Relaxed structures: TiO2

Biaxial strain was applied to TiO2 in the (001) plane. Positive strain is tensile. The atoms and the rest of the lattice relaxed, so that the only stress is the imposed one.

TiO2 (Pbca), -1.5% biaxial strain in the (001) plane, relaxed in r2SCAN (VASP):
{"group": "Pbca", "cell": {"a": 5.073, "b": 9.057, "c": 5.54}, "sites": [["O", "8c", 0.0349, 0.7319, 0.8869], ["O", "8c", 0.1871, 0.5097, 0.6474], ["Ti", "8c", 0.1381, 0.129, 0.9027]]}

TiO2 (Pbca), -1.5% biaxial strain in the (001) plane, relaxed in PBEsol (GPAW):
{"group": "Pbca", "cell": {"a": 5.053, "b": 9.047, "c": 5.533}, "sites": [["O", "8c", 0.0349, 0.7318, 0.8872], ["O", "8c", 0.1887, 0.5097, 0.6468], ["Ti", "8c", 0.1376, 0.129, 0.9036]]}

TiO2 (Pbca), -0.75% biaxial strain in the (001) plane, relaxed in r2SCAN (VASP):
{"group": "Pbca", "cell": {"a": 5.111, "b": 9.126, "c": 5.499}, "sites": [["O", "8c", 0.035, 0.7311, 0.8884], ["O", "8c", 0.1848, 0.51, 0.6484], ["Ti", "8c", 0.1381, 0.1289, 0.9028]]}

TiO2 (Pbca), -0.75% biaxial strain in the (001) plane, relaxed in PBEsol (GPAW):
{"group": "Pbca", "cell": {"a": 5.092, "b": 9.116, "c": 5.49}, "sites": [["O", "8c", 0.0351, 0.731, 0.8888], ["O", "8c", 0.1864, 0.51, 0.6478], ["Ti", "8c", 0.1376, 0.129, 0.9038]]}

TiO2 (Pbca), +0.75% biaxial strain in the (001) plane, relaxed in r2SCAN (VASP):
{"group": "Pbca", "cell": {"a": 5.189, "b": 9.264, "c": 5.418}, "sites": [["O", "8c", 0.0354, 0.7296, 0.8909], ["O", "8c", 0.1807, 0.5107, 0.6501], ["Ti", "8c", 0.1381, 0.1289, 0.9025]]}

TiO2 (Pbca), +0.75% biaxial strain in the (001) plane, relaxed in PBEsol (GPAW):
{"group": "Pbca", "cell": {"a": 5.169, "b": 9.254, "c": 5.405}, "sites": [["O", "8c", 0.0359, 0.7295, 0.8914], ["O", "8c", 0.1826, 0.5109, 0.649], ["Ti", "8c", 0.1377, 0.129, 0.9035]]}

TiO2 (Pbca), +1.5% biaxial strain in the (001) plane, relaxed in r2SCAN (VASP):
{"group": "Pbca", "cell": {"a": 5.227, "b": 9.333, "c": 5.379}, "sites": [["O", "8c", 0.0353, 0.7288, 0.8922], ["O", "8c", 0.1787, 0.511, 0.6509], ["Ti", "8c", 0.138, 0.1288, 0.9021]]}

TiO2 (Pbca), +1.5% biaxial strain in the (001) plane, relaxed in PBEsol (GPAW):
{"group": "Pbca", "cell": {"a": 5.207, "b": 9.323, "c": 5.366}, "sites": [["O", "8c", 0.0357, 0.7287, 0.893], ["O", "8c", 0.1803, 0.5111, 0.65], ["Ti", "8c", 0.1378, 0.1289, 0.9032]]}

TiO2 (Pbca), +1.5% biaxial strain in the (001) plane, other dimensions held, relaxed in r2SCAN (VASP):
{"group": "Pbca", "cell": {"a": 5.227, "b": 9.333, "c": 5.459}, "sites": [["O", "8c", 0.0353, 0.729, 0.892], ["O", "8c", 0.1792, 0.5113, 0.649], ["Ti", "8c", 0.1371, 0.1289, 0.9037]]}

TiO2 (Pbca), +1.5% biaxial strain in the (001) plane, other dimensions held, relaxed in PBEsol (GPAW):
{"group": "Pbca", "cell": {"a": 5.207, "b": 9.323, "c": 5.448}, "sites": [["O", "8c", 0.0355, 0.7289, 0.8927], ["O", "8c", 0.1808, 0.5115, 0.6482], ["Ti", "8c", 0.137, 0.1289, 0.905]]}
